Relaxed structures from a DFT study of interstitial Si in TiO2 (I41/amd)

They can include metastable forms and reference structures, such as a clean host or a free molecule. Learned potentials proposed many of the starting structures, and made any amorphous part.

A periodic cell (O48SiTi24, charge +3, net moment 1 μB), relaxed in DD-RSH-CAM:
73
Lattice="0 0 9.58 -7.5551 7.5551 0 -9.4438 -1.8888 4.79" pbc="T T T"
Ti -3.67 2.783 1.111
Ti -7.53 6.63 1.214
O -5.635 2.788 1.556
O -9.444 6.55 1.603
O -7.533 2.752 3.088
O -3.754 2.773 3.085
O -11.329 6.507 3.132
O -7.564 6.526 3.146
Ti -9.437 2.753 3.433
Ti -5.657 2.757 3.546
Ti -9.46 6.544 3.509
Ti -5.671 -0.999 3.56
O -1.925 0.832 3.97
O -5.634 0.894 3.968
O -5.659 4.649 3.988
O -13.227 4.671 3.983
O -9.44 4.551 4.073
O -9.434 0.99 4.23
O -5.678 -0.997 5.514
O -13.169 2.783 5.51
O -5.72 2.768 5.507
O -9.422 6.579 5.528
O -9.444 -0.909 5.607
Ti -5.75 0.893 5.916
Ti -13.214 4.684 5.933
Ti -5.717 4.656 5.939
Ti -9.449 4.828 5.927
Si -9.427 0.795 5.967
Ti -1.922 0.944 5.999
O -9.439 2.647 6.046
O -11.24 0.831 6.325
O -7.634 0.829 6.332
O -3.778 0.9 6.382
O -15.106 4.681 6.395
O -11.325 4.731 6.398
O -7.564 4.71 6.415
O -9.441 0.763 7.829
O -5.688 0.889 7.881
O -1.888 0.949 7.937
Ti -9.424 2.753 7.886
O -13.234 4.635 7.931
O -5.659 4.69 7.941
O -9.44 4.712 7.974
Ti -11.417 0.732 8.32
Ti -7.458 0.722 8.346
Ti -3.769 0.932 8.321
Ti -15.124 4.611 8.36
Ti -11.447 4.804 8.362
Ti -7.453 4.834 8.399
O -11.175 2.76 8.711
O -7.679 2.787 8.72
O -7.527 -1.051 8.785
O -3.784 2.787 8.76
O -11.363 6.594 8.77
O -7.535 6.663 8.816
O -11.357 0.881 10.259
O -7.532 0.885 10.269
O -3.771 0.89 10.309
O -15.141 4.658 10.33
O -11.378 4.66 10.294
O -7.515 4.692 10.298
Ti -7.44 2.779 10.746
Ti -7.572 -1.016 10.778
Ti -11.421 2.797 10.756
Ti -11.358 6.591 10.762
O -13.24 2.763 11.15
O -5.674 -0.992 11.185
O -9.447 -0.926 11.22
O -9.441 2.757 11.178
O -7.567 -0.947 12.734
O -11.339 2.765 12.673
Ti -9.429 -0.922 13.168
Ti -13.22 2.801 13.152
